Cs2AgCuTe2 (P-6m2)

This crystal was modelled from K2AgCuTe2 (P-6m2) by replacing K by Cs.

PBEsol: plane-wave DFT (VASP), gave the structure
HSE06: hybrid DFT (VASP), relaxed for itself
PBEsol+D3(BJ)+SOC: plane-wave DFT (GPAW), at the PBEsol geometry
SevenNet-0: machine-learned potential, relaxed for itself

Computing times, on virtual CPUs of a shared Intel Xeon server
Method | k-points | One run
PBEsol (VASP) | 6×6×3 | not given
PBEsol+D3(BJ)+SOC (GPAW) | 6×6×3 | 64 s on 2 CPUs
r2SCAN (VASP) | 6×6×3 | not given
mBEEF (VASP) | 6×6×3 | not given
HSE06 (VASP) | 4×4×2 | not given
r2SCAN50 (VASP) | 4×4×2 | not given
SevenNet-0 | n/a | under 1 s on 1 CPU
One run is the wall time to compute the 6-atom cell from scratch, at fixed geometry with those k-points, plus any analysis of its bands, orbitals and charges, which differs between methods. Semilocal runs correct the energies, forces and stresses of HSE06 (VASP) and r2SCAN50 (VASP) for a coarse k-mesh, and a single run's time leaves them out.

The HSE06 k-mesh is coarse, which can put its gap about 0.05 eV off.

data_Cs2AgCuTe2
_symmetry_space_group_name_H-M 'P-6m2'
_symmetry_Int_Tables_number 187
_cell_length_a 4.618
_cell_length_b 4.618
_cell_length_c 11.182
_cell_angle_alpha 90
_cell_angle_beta 90
_cell_angle_gamma 120
loop_
_atom_site_label
_atom_site_fract_x
_atom_site_fract_y
_atom_site_fract_z
Cs1 0 0 0.2513
Cu1 0.6667 0.3333 0.5
Ag1 0.3333 0.6667 0
Te1 0.3333 0.6667 0.5
Te2 0.6667 0.3333 0

Property | Method and value
Band gap (eV) | PBEsol gives 0.43, HSE06 gives 1.31, PBEsol+D3(BJ)+SOC gives 0.24
Formation energy (eV/atom) | PBEsol gives −0.574, HSE06 gives −0.751, SevenNet-0 gives −0.645
Volume per atom (Å³) | PBEsol gives 34.42, HSE06 gives 36.50, SevenNet-0 gives 37.30
Bulk modulus (GPa) | PBEsol gives 29, SevenNet-0 gives 19
Harmonic-mean electron mass (m_e) | PBEsol gives 0.079, HSE06 gives 0.148
Harmonic-mean hole mass (m_e) | PBEsol gives 0.15, HSE06 gives 0.24
Shear modulus (GPa) | PBEsol gives 16, SevenNet-0 gives 9

In PBEsol the gap is direct; the valence edge is mainly Te p and Ag d; the conduction edge is mainly Cu s and Te s. r2SCAN50 typically makes a semiconductor's gap 2.2 eV too wide. The hybrid r2SCAN50 in the program VASP disagrees on the band gap, giving 3.68 eV.

At 0 K, PBEsol finds no imaginary vibration at the zone centre.